CdSn2ZnO4 (Pmm2)

The starting structure is that of SnO (P4/nmm), with 1/4 of the Sn replaced by Cd and 1/4 of the Sn replaced by Zn in one ordered arrangement.

Structure relaxed by r2SCAN+D3(BJ) in the program VASP. Relaxed separately: PBE+D3(BJ) (VASP).

Computing times, on virtual CPUs of a shared server
Method | k-points | One run
r2SCAN+D3(BJ) (VASP) | 7×7×9 | 4.5 min on 4 CPUs
PBE+D3(BJ) (VASP) | 7×7×9 | 7.2 min on 1 CPU
r2SCAN (VASP) | 7×7×9 | 7.9 min on 4 CPUs
One run is the wall time to compute the 8-atom cell from scratch, at fixed geometry with those k-points, plus any analysis of its bands, orbitals and charges, which differs between methods.

A machine-learned potential finds that this structure, once disturbed, distorts and gains at least 176 meV per atom. The density of states is a broadened average over interpolated bands, and can be 20% or more from the value at the Fermi level itself.

data_CdSn2ZnO4
_symmetry_space_group_name_H-M 'Pmm2'
_symmetry_Int_Tables_number 25
_cell_length_a 5.456
_cell_length_b 5.511
_cell_length_c 4.456
_cell_angle_alpha 90
_cell_angle_beta 90
_cell_angle_gamma 90
loop_
_atom_site_label
_atom_site_fract_x
_atom_site_fract_y
_atom_site_fract_z
O1 0.2421 0.2451 0.9817
Zn1 0.5 0 0.8792
Cd1 0.5 0.5 0.2171
Sn1 0 0 0.2257
Sn2 0 0.5 0.7511

Property | Method and value
Formation energy (eV/atom) | r2SCAN+D3(BJ) gives −1.197, PBE+D3(BJ) gives −1.077
Volume per atom (Å³) | r2SCAN+D3(BJ) gives 16.75, PBE+D3(BJ) gives 16.98
Density of states at E_F (states/eV per atom) | r2SCAN+D3(BJ) gives 0.10, PBE+D3(BJ) gives 0.11

It has no band gap in r2SCAN+D3(BJ), and the states at the Fermi level are mainly O p, Sn s and Sn p.